Relaxed structures: Ge5SiN8

Shear strain was applied to Ge5SiN8 between [010] and [001]. The strain is the decrease of the right angle between them, in hundredths of a radian. Indices refer to the conventional cell of the ordered crystal (Pm). On the hexagonal axes of the simpler crystal in which Si and Ge aren't told apart, [001] is of the type <11-20> and [010] is of the type <0001>. Only the atoms relaxed in the strained cells.

Ge5SiN8 (Pm), +1.2% shear strain between [010] and [001], relaxed in PBE (VASP):
14
Lattice="-0.024 -4.0005 6.9629 3.0796 0.0185 0 0.0483 8.0474 0.0032" pbc="T T T"
N 0.045 5.462 0.197
Ge 1.585 5.46 1.199
Si 1.548 2.358 1.639
N 0.011 1.544 2.085
N 1.547 -1.066 2.265
N 1.559 3.975 2.301
Ge 0.004 -0.204 2.8
Ge 1.56 4.298 4.122
N 0.003 0.007 4.643
N 3.096 5.178 4.649
N 1.554 2.613 4.874
Ge 0.019 1.713 5.33
Ge 3.058 -1.415 5.809
N 1.519 -1.49 6.851

Ge5SiN8 (Pm), +2.4% shear strain between [010] and [001], relaxed in PBE (VASP):
14
Lattice="-0.0481 -4.0005 6.9629 3.0796 0.0369 0 0.0966 8.0474 0.0032" pbc="T T T"
N 0.09 5.463 0.196
Ge 1.631 5.47 1.199
Si 1.556 2.367 1.639
N 0.022 1.544 2.085
N 1.553 -1.056 2.265
N 1.578 3.985 2.3
Ge 0.007 -0.203 2.8
Ge 1.58 4.307 4.122
N 0.005 0.006 4.643
N 3.112 5.196 4.65
N 1.569 2.621 4.873
Ge 0.038 1.712 5.33
Ge 3.037 -1.397 5.809
N 1.499 -1.482 6.851

Ge5SiN8 (Pm), +3.6% shear strain between [010] and [001], relaxed in PBE (VASP):
14
Lattice="-0.0721 -4.0005 6.9629 3.0796 0.0554 0 0.1449 8.0474 0.0032" pbc="T T T"
N 0.136 5.466 0.196
Ge 1.676 5.48 1.199
Si 1.563 2.377 1.639
N 0.033 1.545 2.086
N 1.56 -1.046 2.264
N 1.597 3.996 2.3
Ge 0.01 -0.203 2.8
Ge 1.599 4.316 4.122
N 0.008 0.005 4.644
N 3.128 5.213 4.651
N 1.584 2.629 4.871
Ge 0.058 1.711 5.329
Ge 3.016 -1.38 5.809
N 1.479 -1.474 6.852
